Relaxed structures: AuNiO2

A uniaxial stress strained AuNiO2 along [110]. Positive strain is tensile. Indices refer to the conventional cell of the ordered crystal (P-4m2). The atoms and the rest of the lattice relaxed, so that the only stress is the imposed one.

AuNiO2 (P-4m2), +1.2% uniaxial strain along [110], relaxed in PBEsol (VASP):
{"group": "C222", "cell": {"a": 4.097, "b": 4.177, "c": 11.055}, "sites": [["Au", "4k", 0.25, 0.25, 0.8582], ["Ni", "4k", 0.25, 0.25, 0.3916], ["O", "2b", 0, 0.5, 0], ["O", "2c", 0, 0.5, 0.5], ["O", "4j", 0, 0.5, 0.2845]]}

AuNiO2 (P-4m2), +2.4% uniaxial strain along [110], relaxed in PBEsol (VASP):
{"group": "C222", "cell": {"a": 4.064, "b": 4.226, "c": 11.033}, "sites": [["Au", "4k", 0.25, 0.25, 0.8582], ["Ni", "4k", 0.25, 0.25, 0.3916], ["O", "2b", 0, 0.5, 0], ["O", "2c", 0, 0.5, 0.5], ["O", "4j", 0, 0.5, 0.2843]]}

AuNiO2 (P-4m2), +3.6% uniaxial strain along [110], relaxed in PBEsol (VASP):
{"group": "C222", "cell": {"a": 4.032, "b": 4.276, "c": 11.01}, "sites": [["Au", "4k", 0.25, 0.25, 0.8582], ["Ni", "4k", 0.25, 0.25, 0.3915], ["O", "2b", 0, 0.5, 0], ["O", "2c", 0, 0.5, 0.5], ["O", "4j", 0, 0.5, 0.2841]]}

AuNiO2 (P-4m2), +3.6% uniaxial strain along [110], other dimensions held, relaxed in PBEsol (VASP):
{"group": "C222", "cell": {"a": 4.127, "b": 4.276, "c": 11.081}, "sites": [["Au", "4k", 0.25, 0.25, 0.8584], ["Ni", "4k", 0.25, 0.25, 0.3914], ["O", "2b", 0, 0.5, 0], ["O", "2c", 0, 0.5, 0.5], ["O", "4j", 0, 0.5, 0.2839]]}
